Relaxed structures: Hf2ZnSi

The outermost plane of Zn on both faces of a (010) film of Hf2ZnSi was replaced by Ga, Cd or Hg. The film has 20 atoms in its cell. They relaxed, at the in-plane lattice that an earlier step gave it.

A (010) film of Hf2ZnSi, about 9 Å thick (on the ordered crystal's own axes), relaxed in PBEsol:
20
Lattice="7.5382 0.0046 0 -1.8206 4.9744 0 0 0 20.4004" pbc="T T F"
Zn 4.736 1.839 6.322
Si 0.063 4.175 6.412
Hf 0.086 1.374 6.623
Hf 2.833 3.928 6.662
Si 5.702 0.716 8.334
Hf 2.813 1.078 8.303
Hf 5.669 3.618 8.337
Zn 0.996 3.149 8.408
Hf 0.013 1.346 10.2
Zn 4.668 1.876 10.2
Hf 2.899 3.968 10.2
Si -0.024 4.341 10.2
Zn 0.996 3.149 11.992
Si 5.702 0.716 12.066
Hf 2.813 1.078 12.097
Hf 5.669 3.618 12.063
Hf 2.833 3.928 13.738
Hf 0.086 1.374 13.777
Si 0.063 4.175 13.988
Zn 4.736 1.839 14.078

A (010) film of Hf2ZnSi, about 9 Å thick (on the ordered crystal's own axes), relaxed in r2SCAN:
20
Lattice="7.5382 0.0046 0 -1.8206 4.9744 0 0 0 20.4004" pbc="T T F"
Zn 4.75 1.824 6.263
Si 0.058 4.181 6.371
Hf 0.052 1.365 6.564
Hf 2.849 3.957 6.603
Si 5.696 0.724 8.321
Hf 2.819 1.075 8.3
Hf 5.67 3.607 8.323
Zn 1.002 3.148 8.364
Hf 0.018 1.356 10.2
Zn 4.67 1.874 10.2
Hf 2.889 3.969 10.2
Si -0.017 4.319 10.2
Zn 1.002 3.148 12.036
Si 5.696 0.724 12.079
Hf 2.819 1.075 12.1
Hf 5.67 3.607 12.077
Hf 0.052 1.365 13.836
Hf 2.849 3.957 13.797
Si 0.058 4.181 14.029
Zn 4.75 1.824 14.137

A (010) film of Hf2ZnSi, about 9 Å thick (on the ordered crystal's own axes), with Ga for the outermost Zn, relaxed in PBEsol:
20
Lattice="7.5382 0.0046 0 -1.8206 4.9744 0 0 0 20.7553" pbc="T T F"
Ga 4.765 1.788 6.444
Si 0.077 4.19 6.591
Hf 0.039 1.388 6.786
Hf 2.855 3.943 6.817
Si 5.683 0.731 8.523
Hf 2.817 1.066 8.494
Hf 5.666 3.622 8.485
Zn 1.001 3.146 8.567
Hf 0.018 1.356 10.378
Zn 4.664 1.892 10.378
Hf 2.892 3.966 10.378
Si -0.028 4.323 10.378
Si 5.683 0.731 12.232
Zn 1.001 3.146 12.188
Hf 2.817 1.066 12.261
Hf 5.666 3.622 12.27
Hf 2.855 3.943 13.938
Hf 0.039 1.388 13.969
Si 0.077 4.19 14.165
Ga 4.765 1.788 14.311

A (010) film of Hf2ZnSi, about 9 Å thick (on the ordered crystal's own axes), with Ga for the outermost Zn, relaxed in r2SCAN:
20
Lattice="7.5382 0.0046 0 -1.8206 4.9744 0 0 0 20.7553" pbc="T T F"
Ga 4.759 1.787 6.422
Si 0.077 4.195 6.56
Hf 0.027 1.399 6.746
Hf 2.851 3.954 6.777
Si 5.685 0.73 8.503
Hf 2.823 1.058 8.488
Zn 1.004 3.145 8.543
Hf 5.672 3.614 8.468
Hf 0.019 1.358 10.378
Zn 4.672 1.885 10.378
Hf 2.891 3.964 10.378
Si -0.024 4.309 10.378
Zn 1.004 3.145 12.212
Si 5.685 0.73 12.252
Hf 2.823 1.058 12.267
Hf 5.672 3.614 12.287
Hf 0.027 1.399 14.009
Hf 2.851 3.954 13.978
Si 0.077 4.195 14.195
Ga 4.759 1.787 14.333

A (010) film of Hf2ZnSi, about 9 Å thick (on the ordered crystal's own axes), with Cd for the outermost Zn, relaxed in PBEsol:
20
Lattice="7.5382 0.0046 0 -1.8206 4.9744 0 0 0 20.7553" pbc="T T F"
Cd 4.795 1.907 6.106
Si 0.034 4.135 6.592
Hf 0.142 1.338 6.785
Hf 2.772 3.963 6.851
Si 5.702 0.733 8.498
Hf 2.823 1.074 8.483
Hf 5.649 3.617 8.525
Zn 0.981 3.132 8.601
Hf 0.005 1.324 10.378
Zn 4.675 1.866 10.378
Hf 2.91 3.964 10.378
Si -0.032 4.331 10.378
Zn 0.981 3.132 12.154
Hf 5.649 3.617 12.23
Si 5.702 0.733 12.257
Hf 2.823 1.074 12.272
Hf 2.772 3.963 13.904
Hf 0.142 1.338 13.97
Si 0.034 4.135 14.163
Cd 4.795 1.907 14.649

A (010) film of Hf2ZnSi, about 9 Å thick (on the ordered crystal's own axes), with Cd for the outermost Zn, relaxed in r2SCAN:
20
Lattice="7.5382 0.0046 0 -1.8206 4.9744 0 0 0 20.7553" pbc="T T F"
Cd 4.806 1.93 6.008
Si 0.025 4.133 6.551
Hf 0.115 1.318 6.739
Hf 2.78 4.01 6.8
Si 5.699 0.739 8.489
Hf 2.826 1.065 8.489
Hf 5.648 3.604 8.508
Zn 0.988 3.128 8.556
Hf 0.02 1.322 10.378
Zn 4.681 1.859 10.378
Hf 2.904 3.954 10.378
Si -0.026 4.292 10.378
Zn 0.988 3.128 12.199
Hf 5.648 3.604 12.247
Si 5.699 0.739 12.266
Hf 2.826 1.065 12.266
Hf 0.115 1.318 14.017
Hf 2.78 4.01 13.955
Si 0.025 4.133 14.204
Cd 4.806 1.93 14.747

A (010) film of Hf2ZnSi, about 9 Å thick (on the ordered crystal's own axes), with Hg for the outermost Zn, relaxed in PBEsol:
20
Lattice="7.5382 0.0046 0 -1.8206 4.9744 0 0 0 20.7553" pbc="T T F"
Hg 4.745 1.901 6.151
Si 0.047 4.168 6.592
Hf 0.092 1.348 6.785
Hf 2.806 3.986 6.815
Si 5.709 0.71 8.528
Hf 2.817 1.066 8.5
Hf 5.664 3.608 8.527
Zn 0.999 3.133 8.573
Hf 0.027 1.331 10.378
Zn 4.676 1.859 10.378
Hf 2.908 3.941 10.378
Si -0.016 4.315 10.378
Si 5.709 0.71 12.228
Zn 0.999 3.133 12.183
Hf 5.664 3.608 12.228
Hf 2.817 1.066 12.255
Hf 2.806 3.986 13.94
Hf 0.092 1.348 13.97
Si 0.047 4.168 14.163
Hg 4.745 1.901 14.604

A (010) film of Hf2ZnSi, about 9 Å thick (on the ordered crystal's own axes), with Hg for the outermost Zn, relaxed in r2SCAN:
20
Lattice="7.5382 0.0046 0 -1.8206 4.9744 0 0 0 20.7553" pbc="T T F"
Hg 4.752 1.91 6.032
Si 0.042 4.175 6.554
Hf 0.063 1.334 6.739
Hf 2.815 4.03 6.767
Si 5.705 0.717 8.517
Hf 2.822 1.056 8.508
Zn 1.006 3.128 8.53
Hf 5.662 3.596 8.506
Hf 0.04 1.328 10.378
Zn 4.684 1.852 10.378
Hf 2.905 3.931 10.378
Si -0.011 4.277 10.378
Si 5.705 0.717 12.238
Hf 2.822 1.056 12.248
Zn 1.006 3.128 12.225
Hf 5.662 3.596 12.25
Hf 0.063 1.334 14.016
Hf 2.815 4.03 13.989
Si 0.042 4.175 14.201
Hg 4.752 1.91 14.723
